Relaxed structures: UGeS

In UGeS, every Ge atom was replaced by Si or Sn. Each began in the structure of UGeS, and the atoms and the lattice relaxed within its symmetry.

UGeS (P4/nmm), spin-polarized, relaxed in PBEsol (our DFT code):
{"group": "P4/nmm", "origin": 2, "cell": {"a": 3.76, "c": 7.949}, "sites": [["Ge", "2a", 0.25, 0.75, 0], ["S", "2c", 0.25, 0.25, 0.3532], ["U", "2c", 0.25, 0.25, 0.6973]]}

UGeS (P4/nmm), spin-polarized, relaxed in rVV10 (VASP):
{"group": "P4/nmm", "origin": 2, "cell": {"a": 3.876, "c": 8.334}, "sites": [["Ge", "2a", 0.25, 0.75, 0], ["S", "2c", 0.25, 0.25, 0.3616], ["U", "2c", 0.25, 0.25, 0.7047]]}

UGeS (P4/nmm), spin-polarized, relaxed in r2SCAN (our DFT code) (doubtful):
{"group": "P4/nmm", "origin": 2, "cell": {"a": 3.853, "c": 8.557}, "sites": [["Ge", "2a", 0.25, 0.75, 0], ["S", "2c", 0.25, 0.25, 0.3705], ["U", "2c", 0.25, 0.25, 0.7115]]}

UGeS (P4/nmm), spin-polarized, relaxed in HSEsol (our DFT code):
{"group": "P4/nmm", "origin": 2, "cell": {"a": 3.8, "c": 8.307}, "sites": [["Ge", "2a", 0.25, 0.75, 0], ["S", "2c", 0.25, 0.25, 0.3678], ["U", "2c", 0.25, 0.25, 0.7134]]}

UGeS (P4/nmm), spin-polarized, relaxed in HSE06 (our DFT code):
{"group": "P4/nmm", "origin": 2, "cell": {"a": 3.832, "c": 8.406}, "sites": [["Ge", "2a", 0.25, 0.75, 0], ["S", "2c", 0.25, 0.25, 0.3687], ["U", "2c", 0.25, 0.25, 0.715]]}

USiS (P4/nmm), spin-polarized, relaxed in PBEsol (our DFT code):
{"group": "P4/nmm", "origin": 2, "cell": {"a": 3.712, "c": 7.831}, "sites": [["S", "2c", 0.25, 0.25, 0.35], ["Si", "2a", 0.25, 0.75, 0], ["U", "2c", 0.25, 0.25, 0.7013]]}

USiS (P4/nmm), spin-polarized, relaxed in rVV10 (VASP):
{"group": "P4/nmm", "origin": 2, "cell": {"a": 3.804, "c": 8.243}, "sites": [["S", "2c", 0.25, 0.25, 0.3611], ["Si", "2a", 0.25, 0.75, 0], ["U", "2c", 0.25, 0.25, 0.7119]]}

USiS (P4/nmm), spin-polarized, relaxed in r2SCAN (our DFT code) (doubtful):
{"group": "P4/nmm", "origin": 2, "cell": {"a": 3.786, "c": 8.502}, "sites": [["S", "2c", 0.25, 0.25, 0.3694], ["Si", "2a", 0.25, 0.75, 0], ["U", "2c", 0.25, 0.25, 0.7186]]}

USiS (P4/nmm), spin-polarized, relaxed in HSEsol (our DFT code):
{"group": "P4/nmm", "origin": 2, "cell": {"a": 3.745, "c": 8.312}, "sites": [["S", "2c", 0.25, 0.25, 0.3688], ["Si", "2a", 0.25, 0.75, 0], ["U", "2c", 0.25, 0.25, 0.7192]]}

USiS (P4/nmm), spin-polarized, relaxed in HSE06 (our DFT code):
{"group": "P4/nmm", "origin": 2, "cell": {"a": 3.771, "c": 8.407}, "sites": [["S", "2c", 0.25, 0.25, 0.3694], ["Si", "2a", 0.25, 0.75, 0], ["U", "2c", 0.25, 0.25, 0.7213]]}

USnS (P4/nmm), spin-polarized, relaxed in rVV10 (VASP):
{"group": "P4/nmm", "origin": 2, "cell": {"a": 4.05, "c": 8.659}, "sites": [["S", "2c", 0.25, 0.25, 0.3635], ["Sn", "2a", 0.25, 0.75, 0], ["U", "2c", 0.25, 0.25, 0.6879]]}

USnS (P4/nmm), spin-polarized, relaxed in HSEsol (our DFT code):
{"group": "P4/nmm", "origin": 2, "cell": {"a": 3.965, "c": 8.515}, "sites": [["S", "2c", 0.25, 0.25, 0.3662], ["Sn", "2a", 0.25, 0.75, 0], ["U", "2c", 0.25, 0.25, 0.6944]]}

USnS (P4/nmm), spin-polarized, relaxed in HSE06 (our DFT code) (doubtful):
{"group": "P4/nmm", "origin": 2, "cell": {"a": 4.04, "c": 9.01}, "sites": [["S", "2c", 0.25, 0.25, 0.3749], ["Sn", "2a", 0.25, 0.75, 0], ["U", "2c", 0.25, 0.25, 0.6924]]}
